Relaxed structures: COS

In COS, every S atom was replaced by Se or Te. Each began in the structure of COS, and the atoms and the lattice relaxed within its symmetry.

COS (R3m), relaxed in rev-vdW-DF2 (VASP):
{"group": "R3m", "cell": {"a": 6.063, "c": 5.824}, "sites": [["C", "3a", 0, 0, 0.0009], ["O", "3a", 0, 0, 0.2029], ["S", "3a", 0, 0, 0.7333]]}

COS (R3m), relaxed in r2SCAN+D3(BJ) (VASP):
{"group": "R3m", "cell": {"a": 6.039, "c": 5.808}, "sites": [["C", "3a", 0, 0, 0.0009], ["O", "3a", 0, 0, 0.2021], ["S", "3a", 0, 0, 0.7341]]}

COS (R3m), relaxed in optPBE-vdW (VASP):
{"group": "R3m", "cell": {"a": 6.177, "c": 5.886}, "sites": [["C", "3a", 0, 0, 0.0007], ["O", "3a", 0, 0, 0.2009], ["S", "3a", 0, 0, 0.7355]]}

COS (R3m), relaxed in r2SCAN+rVV10 (VASP):
{"group": "R3m", "cell": {"a": 5.966, "c": 5.781}, "sites": [["C", "3a", 0, 0, 0.0011], ["O", "3a", 0, 0, 0.2032], ["S", "3a", 0, 0, 0.7328]]}

COS (R3m), relaxed in PBEsol+D3 (SIESTA):
{"group": "R3m", "cell": {"a": 5.689, "c": 5.682}, "sites": [["C", "3a", 0, 0, 0.0021], ["O", "3a", 0, 0, 0.2112], ["S", "3a", 0, 0, 0.7238]]}

COSe (R3m), relaxed in rev-vdW-DF2 (VASP):
{"group": "R3m", "cell": {"a": 6.309, "c": 5.961}, "sites": [["C", "3a", 0, 0, 0.0094], ["O", "3a", 0, 0, 0.2064], ["Se", "3a", 0, 0, 0.7212]]}

COSe (R3m), relaxed in r2SCAN+D3(BJ) (VASP):
{"group": "R3m", "cell": {"a": 6.291, "c": 5.952}, "sites": [["C", "3a", 0, 0, 0.0091], ["O", "3a", 0, 0, 0.205], ["Se", "3a", 0, 0, 0.7229]]}

COSe (R3m), relaxed in optPBE-vdW (VASP):
{"group": "R3m", "cell": {"a": 6.446, "c": 6.037}, "sites": [["C", "3a", 0, 0, 0.0093], ["O", "3a", 0, 0, 0.2041], ["Se", "3a", 0, 0, 0.7237]]}

COSe (R3m), relaxed in r2SCAN+rVV10 (VASP):
{"group": "R3m", "cell": {"a": 6.214, "c": 5.927}, "sites": [["C", "3a", 0, 0, 0.0093], ["O", "3a", 0, 0, 0.2061], ["Se", "3a", 0, 0, 0.7216]]}

COSe (R3m), relaxed in PBEsol+D3 (SIESTA) (doubtful: it relaxed to a cell whose proportions differ from the given one's by over 8%):
{"group": "R3m", "cell": {"a": 5.905, "c": 5.862}, "sites": [["C", "3a", 0, 0, 0.0096], ["O", "3a", 0, 0, 0.2122], ["Se", "3a", 0, 0, 0.7152]]}

COTe (R3m), relaxed in rev-vdW-DF2 (VASP) (doubtful: two programs disagree under rev-vdW-DF2):
{"group": "R3m", "cell": {"a": 6.689, "c": 6.228}, "sites": [["C", "3a", 0, 0, 0.0202], ["O", "3a", 0, 0, 0.2086], ["Te", "3a", 0, 0, 0.7083]]}

COTe (R3m), relaxed in r2SCAN+D3(BJ) (VASP) (doubtful: two programs disagree under rev-vdW-DF2):
{"group": "R3m", "cell": {"a": 6.705, "c": 6.231}, "sites": [["C", "3a", 0, 0, 0.0196], ["O", "3a", 0, 0, 0.2066], ["Te", "3a", 0, 0, 0.7109]]}

COTe (R3m), relaxed in optPBE-vdW (VASP):
{"group": "R3m", "cell": {"a": 6.852, "c": 6.322}, "sites": [["C", "3a", 0, 0, 0.0199], ["O", "3a", 0, 0, 0.2058], ["Te", "3a", 0, 0, 0.7115]]}

COTe (R3m), relaxed in r2SCAN+rVV10 (VASP):
{"group": "R3m", "cell": {"a": 6.63, "c": 6.209}, "sites": [["C", "3a", 0, 0, 0.0198], ["O", "3a", 0, 0, 0.2076], ["Te", "3a", 0, 0, 0.7097]]}

COSe (R3m), held on the lattice of COS, relaxed in rev-vdW-DF2 (VASP):
{"group": "R3m", "cell": {"a": 6.063, "c": 5.824}, "sites": [["C", "3a", 0, 0, 0.01], ["O", "3a", 0, 0, 0.2117], ["Se", "3a", 0, 0, 0.7154]]}

COSe (R3m), held on the lattice of COS, relaxed in r2SCAN+D3(BJ) (VASP):
{"group": "R3m", "cell": {"a": 6.038, "c": 5.808}, "sites": [["C", "3a", 0, 0, 0.0097], ["O", "3a", 0, 0, 0.2105], ["Se", "3a", 0, 0, 0.7169]]}

COSe (R3m), held on the lattice of COS, relaxed in optPBE-vdW (VASP):
{"group": "R3m", "cell": {"a": 6.177, "c": 5.886}, "sites": [["C", "3a", 0, 0, 0.0099], ["O", "3a", 0, 0, 0.2097], ["Se", "3a", 0, 0, 0.7175]]}

COSe (R3m), held on the lattice of COS, relaxed in r2SCAN+rVV10 (VASP):
{"group": "R3m", "cell": {"a": 5.965, "c": 5.78}, "sites": [["C", "3a", 0, 0, 0.0099], ["O", "3a", 0, 0, 0.2117], ["Se", "3a", 0, 0, 0.7155]]}
